Ga5Al2P3Sb4 (R3m)

The starting structure is that of GaSb (F-43m), with 2/7 of the Ga replaced by Al and 3/7 of the Sb replaced by P in one ordered arrangement.

Method
The geometry is from r2SCAN (VASP, 450 eV cutoff) under symmetry constraints. Values from PBEsol (VASP) and the machine-learned potential SevenNet-0 follow a separate relaxation.

Computing times, on virtual CPUs of a shared Intel Xeon server
Method | k-points | One run
r2SCAN (VASP) | 7×7×7 | 3.9 min on 6 CPUs
PBEsol (VASP) | 7×7×7 | 2.7 min on 8 CPUs
LAK (VASP) | 7×7×7 | 27 min on 4 CPUs
SevenNet-0 | n/a | under 1 s on 1 CPU
One run is the wall time to compute the 14-atom cell from scratch, at fixed geometry with those k-points, plus any analysis of its bands, orbitals and charges, which differs between methods.

The formation energy's elemental references include orthorhombic P.

Structure
The crystal is trigonal (R3m). Its primitive cell in extended XYZ format, in Å:
14
Lattice="-4.1422 0 0 2.0711 -3.5872 0 2.0711 1.1957 23.6851" pbc="T T T"
Al 0 -2.392 23.605
Al 0 -2.391 13.873
P 0 0 22.932
P 0 -2.392 16.234
P 0 0 2.29
Ga 0 0 20.561
Ga 2.071 -1.196 16.929
Ga 0 0 10.227
Ga -2.071 -1.196 6.613
Ga 0 -2.391 2.981
Sb 2.071 -1.196 19.578
Sb 0 0 12.856
Sb -2.071 -1.196 9.247
Sb 0 -2.391 5.636

Properties
Method | Formation energy (eV/atom) | Volume per atom (Å³) | Bulk modulus (GPa)
r2SCAN | −0.308 | 25.14 | n/a
PBEsol | −0.191 | 24.95 | n/a
SevenNet-0 | −0.247 | 25.70 | 47

It has no band gap in r2SCAN.

Stability
At 0 K, SevenNet-0 finds no imaginary vibration in a supercell of 56 atoms.